Computed properties of WRu2Ga (P4/mmm)

The starting structure is a calculated one from the Open Quantum Materials Database.

Structure relaxed by r2SCAN in our DFT code. Relaxed separately: the hybrid HSE06 (our DFT code).

Computing times, on virtual CPUs of a shared AMD EPYC server
Method | k-points | One run
r2SCAN (our DFT code) | 13×13×6 | 30 s on 1 CPU
r2SCAN (VASP) | 13×13×6 | not given
r2SCAN+D3(BJ)-ATM+SOC (our DFT code) | 13×13×6 | 41 s on 1 CPU
HSE06 (our DFT code) | 11×11×5 | 24 s on 4 CPUs
PBEsol+DMFT (w2dynamics) | 20×20×10 | not given
One run is the wall time to compute the 4-atom cell from scratch, at fixed geometry with those k-points, plus any analysis of its bands, orbitals and charges, which differs between methods. DMFT's k-points and times are for primitive cells, which can have fewer atoms, and one run covers its bands and all the iterations of its loop.

The plasma energy is the unscreened one, from the bands' slopes on the Fermi surface, which was sampled on a fine grid of its own, and not on the k-mesh. It is not the plasmon's energy, which is shifted by transitions between bands. Among metals that have been measured, Drude fits to optical data mostly come within 10% of such values for simple and noble metals. They are up to about 40% lower for transition metals and their compounds, and lower still for strongly correlated ones. The mean over directions is a root mean square, and can be far from the value in any one direction: here the values in the basal plane and along c differ by a factor of up to 2.8. Spin-orbit coupling can matter with W: in tests on metals with 5d elements, it lowered the plasma energy by 5% typically and 17% at most. The product ρλ of resistivity and mean free path follows from the Fermi surface alone, which was sampled on a fine grid of its own, and not on the k-mesh. It assumes one mean free path λ for all electrons, and gives neither ρ nor λ by itself. The smaller it is, the less resistivity a thin film's or wire's surfaces add. As a guide to real films it is rough: among metals that have been measured, fits to resistivity against thickness match it for some, and are larger for most, at times tenfold. The mean over directions is a harmonic one, and can be far from the value in any one direction: here the values in the basal plane and along c differ by a factor of up to 8.1. Spin-orbit coupling can matter with W: in tests on W and Pt, it raised ρλ by 10 to 25%. HSE06 tends to make a metal's bands too wide and its moments too large, so a GGA is often nearer to measurement.

The crystal is tetragonal (P4/mmm). Its primitive cell in POSCAR format:
WRu2Ga
1.0
2.9848 0 0
0 2.9848 0
0 0 6.3119
Ga Ru W
1 2 1
Direct
0.5 0.5 0.5
0 0 0.261
0 0 0.739
0.5 0.5 0

Method | Formation energy (eV/atom) | Volume per atom (Å³) | Drude plasma energy (mean over directions), in eV | Resistivity times mean free path, ρλ (mean over directions), in 10⁻¹⁶ Ω m²
r2SCAN | −0.212 | 14.06 | 5.78 | 9.03
HSE06 | −0.296 | 13.92 | n/a | n/a

It has no band gap in r2SCAN, and the states at the Fermi level are mainly Ru d and W d. It has none in HSE06 either. Dynamical mean-field theory (PBEsol+DMFT in w2dynamics; U = 4.7 eV and J = 0.62 eV on Ru d) describes the paramagnet at 600 K. Such results depend on U and J. The paramagnet is a Fermi liquid. It has a mass enhancement of 1.1 and no large unscreened d moment.

At 0 K, PBEsol in our DFT code finds an imaginary vibration in a supercell of 128 atoms, which may only come from too few k-points, though HSE06 finds no imaginary vibration at the zone centre.